Crystal record: MnCuZnAl (P4mm)

The starting structure is that of MnZn (Pm-3m), with half of the Mn replaced by Cu and half of the Zn replaced by Al in one ordered arrangement.

Method
PBE: plane-wave DFT (Quantum ESPRESSO), gave the structure
MACE-MPA-0: machine-learned potential, relaxed for itself
r2SCAN: meta-GGA DFT (GPAW), at the PBE geometry

Computing times, on virtual CPUs of a shared server
Method | k-points | One run
PBE (Quantum ESPRESSO) | 14×14×6 | 2.3 min on 6 CPUs
r2SCAN (GPAW) | 14×14×6 | not given
MACE-MPA-0 | n/a | under 1 s on 1 CPU
One run is the wall time to compute the 4-atom cell from scratch, at fixed geometry with those k-points, plus any analysis of its bands, orbitals and charges, which differs between methods.

The density of states is a broadened average over interpolated bands, and can be 20% or more from the value at the Fermi level itself. The formation energy's elemental references include antiferromagnetic fcc Mn. The Fermi velocity is from interpolated bands, which at times puts it 10 to 20% too low. Bulk MnCuZnAl was computed with parallel spins. At its relaxed geometry under PBE, the lower of two antiparallel starts ends within 15 meV per magnetic atom, so the true order is left open. The k-mesh alone can make changes of about 3% in the density of states, so its trend here is hardly resolved.

Structure
The crystal is tetragonal (P4mm). Its primitive cell in fractional coordinates:
a, b, c = 2.756, 2.756, 6.955 Å; α, β, γ = 90°, 90°, 90°
Al 0.5 0.5 0.7504
Mn 0 0 0.5037
Cu 0 0 0.9979
Zn 0.5 0.5 0.2479

Properties
Property | PBE | MACE-MPA-0 | r2SCAN
Formation energy (eV/atom) | −0.143 | −0.157 | n/a
Spin moment per atom (μB) | 0.63 | n/a | 0.73
Volume per atom (Å³) | 13.20 | 13.19 | n/a
Bulk modulus (GPa) | n/a | 120 | n/a
Density of states at E_F (states/eV per atom) | 0.43 | n/a | 0.37
Mean Fermi velocity (10⁵ m/s) | 4.6 | n/a | 6.1

It has no band gap in PBE.

Stability
At 0 K, MACE-MPA-0 finds no imaginary vibration in a supercell of 64 atoms.